Crystal record: RhCo3 (P63/mmc)

The starting structure is a calculated one from the Open Quantum Materials Database.

Method
The geometry is from PBEsol (our DFT code, 420 eV cutoff) under symmetry constraints. Single-point runs followed with the hybrid HSE06 (our DFT code). Values from the machine-learned potential MACE-MPA-0 follow a separate relaxation.

Computing times, on virtual CPUs of a shared Intel Xeon server
Method | k-points | One run
PBEsol (our DFT code) | 8×8×9 | 74 s on 1 CPU
MS-PBEl (VASP) | 8×8×9 | not given
r2SCAN (our DFT code) | 8×8×9 | 74 s on 1 CPU
HSE06 (our DFT code) | 8×8×9 | 70 s on 16 CPUs
HSE03 (our DFT code) | 8×8×9 | 77 s on 16 CPUs
MACE-MPA-0 | n/a | under 1 s on 1 CPU
PBEsol+DMFT (w2dynamics) | 8×8×8 | not given
One run is the wall time to compute the 8-atom cell from scratch, at fixed geometry with those k-points, plus any analysis of its bands, orbitals and charges, which differs between methods. DMFT's k-points and times are for primitive cells, which can have fewer atoms, and one run covers its bands and all the iterations of its loop.

HSE06 tends to make a metal's bands too wide and its moments too large, so a GGA is often nearer to measurement. The density of states is a broadened average over interpolated bands, and can be 20% or more from the value at the Fermi level itself. Bulk RhCo3 was computed with parallel spins. At its relaxed geometry under PBEsol, the lower of two antiparallel starts ends about 20 meV per magnetic atom higher, and no other order was tried. A review of the runs doubts the formation energy and density of states from HSE06 (our DFT code) and HSE03 (our DFT code), as the run may have ended in a false, metastable or unconverged electronic or spin state.

Properties
Property | Method and value
Formation energy (eV/atom) | PBEsol gives 0.032, MACE-MPA-0 gives 0.017
Spin moment per atom (μB) | PBEsol gives 1.41, HSE06 gives 1.70
Volume per atom (Å³) | PBEsol gives 11.34, MACE-MPA-0 gives 11.89
Bulk modulus (GPa) | PBEsol gives 224, MACE-MPA-0 gives 201
Density of states at E_F (states/eV per atom) | PBEsol gives 1.14, HSE06 gives 0.51

It has no band gap in PBEsol, and the states at the Fermi level are mainly Co d and Rh d. It has none in HSE06 or HSE03 either. Dynamical mean-field theory (PBEsol+DMFT in w2dynamics; U = 7.3 eV and J = 0.88 eV on Co d; U = 4.5 eV and J = 0.67 eV on Rh d) describes the paramagnet at 600 K. Such results depend on U and J. The paramagnet is a Fermi liquid. It has a mass enhancement of 2.0 and unscreened d moments of up to 0.7 μB.

Stability
At 0 K, PBEsol finds no imaginary vibration at the zone centre. In PBEsol it is unstable against its elements.

Structure
The crystal is hexagonal (P63/mmc). Its primitive cell in extended XYZ format, in Å:
8
Lattice="5.0793 0 0 -2.5396 4.3988 0 0 0 4.0588" pbc="T T T"
Co 2.54 2.981 1.015
Co 0 1.418 3.044
Co -1.312 3.69 3.044
Co 3.852 0.709 1.015
Co 1.228 0.709 1.015
Co 1.312 3.69 3.044
Rh 0 2.933 1.015
Rh 2.54 1.466 3.044